Relaxed structures: Pb5SSe3Te

In Pb5SSe3Te, every Pb atom was replaced by Ge, Cd or Sn. Each began in the structure of Pb5SSe3Te, and the atoms and the lattice relaxed within its symmetry.

Pb5SSe3Te (I4mm), relaxed in r2SCAN (VASP):
{"group": "I4mm", "cell": {"a": 4.394, "c": 31.435}, "sites": [["Pb", "2a", 0, 0, 0.1954], ["Pb", "2a", 0, 0, 0.4038], ["Pb", "2a", 0, 0, 0.5991], ["Pb", "2a", 0, 0, 0.7895], ["Pb", "2a", 0, 0, 0.9978], ["S", "2a", 0, 0, 0.6992], ["Se", "2a", 0, 0, 0.1027], ["Se", "2a", 0, 0, 0.5043], ["Se", "2a", 0, 0, 0.9048], ["Te", "2a", 0, 0, 0.3035]]}

Pb5SSe3Te (I4mm), relaxed in PBEsol (VASP):
{"group": "I4mm", "cell": {"a": 4.341, "c": 30.794}, "sites": [["Pb", "2a", 0, 0, 0.1963], ["Pb", "2a", 0, 0, 0.4042], ["Pb", "2a", 0, 0, 0.6008], ["Pb", "2a", 0, 0, 0.7924], ["Pb", "2a", 0, 0, 0.9981], ["S", "2a", 0, 0, 0.6992], ["Se", "2a", 0, 0, 0.101], ["Se", "2a", 0, 0, 0.5036], ["Se", "2a", 0, 0, 0.9019], ["Te", "2a", 0, 0, 0.3025]]}

Ge5SSe3Te (I4mm), unstable to distortion according to a learned potential, relaxed in PBEsol (VASP):
{"group": "I4mm", "cell": {"a": 3.967, "c": 28.356}, "sites": [["Ge", "2a", 0, 0, 0.195], ["Ge", "2a", 0, 0, 0.4027], ["Ge", "2a", 0, 0, 0.5974], ["Ge", "2a", 0, 0, 0.7874], ["Ge", "2a", 0, 0, 0.9971], ["S", "2a", 0, 0, 0.7012], ["Se", "2a", 0, 0, 0.1038], ["Se", "2a", 0, 0, 0.5052], ["Se", "2a", 0, 0, 0.9061], ["Te", "2a", 0, 0, 0.304]]}

Cd5SSe3Te (I4mm), unstable to distortion according to a learned potential, relaxed in PBEsol (VASP):
{"group": "I4mm", "cell": {"a": 3.995, "c": 28.87}, "sites": [["Cd", "2a", 0, 0, 0.0001], ["Cd", "2a", 0, 0, 0.1952], ["Cd", "2a", 0, 0, 0.4076], ["Cd", "2a", 0, 0, 0.6015], ["Cd", "2a", 0, 0, 0.787], ["S", "2a", 0, 0, 0.6961], ["Se", "2a", 0, 0, 0.1012], ["Se", "2a", 0, 0, 0.5046], ["Se", "2a", 0, 0, 0.9047], ["Te", "2a", 0, 0, 0.3019]]}

Sn5SSe3Te (I4mm), unstable to distortion according to a learned potential, relaxed in PBEsol (VASP):
{"group": "I4mm", "cell": {"a": 4.235, "c": 30.131}, "sites": [["S", "2a", 0, 0, 0.7], ["Se", "2a", 0, 0, 0.1019], ["Se", "2a", 0, 0, 0.5039], ["Se", "2a", 0, 0, 0.9037], ["Sn", "2a", 0, 0, 0.1957], ["Sn", "2a", 0, 0, 0.4041], ["Sn", "2a", 0, 0, 0.5996], ["Sn", "2a", 0, 0, 0.7899], ["Sn", "2a", 0, 0, 0.9981], ["Te", "2a", 0, 0, 0.303]]}

Sn5SSe3Te (I4mm), held on the lattice of Pb5SSe3Te, relaxed in r2SCAN (VASP):
{"group": "I4mm", "cell": {"a": 4.394, "c": 31.434}, "sites": [["S", "2a", 0, 0, 0.7025], ["Se", "2a", 0, 0, 0.1054], ["Se", "2a", 0, 0, 0.5066], ["Se", "2a", 0, 0, 0.9085], ["Sn", "2a", 0, 0, 0.1933], ["Sn", "2a", 0, 0, 0.4007], ["Sn", "2a", 0, 0, 0.5955], ["Sn", "2a", 0, 0, 0.7866], ["Sn", "2a", 0, 0, 0.9963], ["Te", "2a", 0, 0, 0.3045]]}

Sn5SSe3Te (I4mm), held on the lattice of Pb5SSe3Te, relaxed in PBEsol (VASP):
{"group": "I4mm", "cell": {"a": 4.341, "c": 30.79}, "sites": [["S", "2a", 0, 0, 0.7007], ["Se", "2a", 0, 0, 0.1035], ["Se", "2a", 0, 0, 0.5049], ["Se", "2a", 0, 0, 0.9066], ["Sn", "2a", 0, 0, 0.1947], ["Sn", "2a", 0, 0, 0.4032], ["Sn", "2a", 0, 0, 0.5977], ["Sn", "2a", 0, 0, 0.7878], ["Sn", "2a", 0, 0, 0.9976], ["Te", "2a", 0, 0, 0.3033]]}
